Relaxed structures: TaAg8

Biaxial strain was applied to TaAg8 in the (001) plane. Positive strain is tensile. The atoms and the rest of the lattice relaxed, so that the only stress is the imposed one.

TaAg8 (I4/mmm), -1.6% biaxial strain in the (001) plane, relaxed in PBEsol:
{"group": "I4/mmm", "cell": {"a": 8.684, "c": 3.977}, "sites": [["Ag", "8h", 0.1646, 0.1646, 0.5], ["Ag", "8i", 0, 0.3318, 0], ["Ta", "2a", 0, 0, 0]]}

TaAg8 (I4/mmm), -0.8% biaxial strain in the (001) plane, relaxed in PBEsol:
{"group": "I4/mmm", "cell": {"a": 8.755, "c": 3.928}, "sites": [["Ag", "8h", 0.1644, 0.1644, 0.5], ["Ag", "8i", 0, 0.3318, 0], ["Ta", "2a", 0, 0, 0]]}

TaAg8 (I4/mmm), +0.8% biaxial strain in the (001) plane, relaxed in PBEsol:
{"group": "I4/mmm", "cell": {"a": 8.896, "c": 3.825}, "sites": [["Ag", "8h", 0.1644, 0.1644, 0.5], ["Ag", "8i", 0, 0.3319, 0], ["Ta", "2a", 0, 0, 0]]}

TaAg8 (I4/mmm), +1.6% biaxial strain in the (001) plane, relaxed in PBEsol:
{"group": "I4/mmm", "cell": {"a": 8.967, "c": 3.771}, "sites": [["Ag", "8h", 0.1644, 0.1644, 0.5], ["Ag", "8i", 0, 0.3319, 0], ["Ta", "2a", 0, 0, 0]]}

TaAg8 (I4/mmm), +1.6% biaxial strain in the (001) plane, other dimensions held, relaxed in PBEsol:
{"group": "I4/mmm", "cell": {"a": 8.967, "c": 3.878}, "sites": [["Ag", "8h", 0.1637, 0.1637, 0.5], ["Ag", "8i", 0, 0.3314, 0], ["Ta", "2a", 0, 0, 0]]}
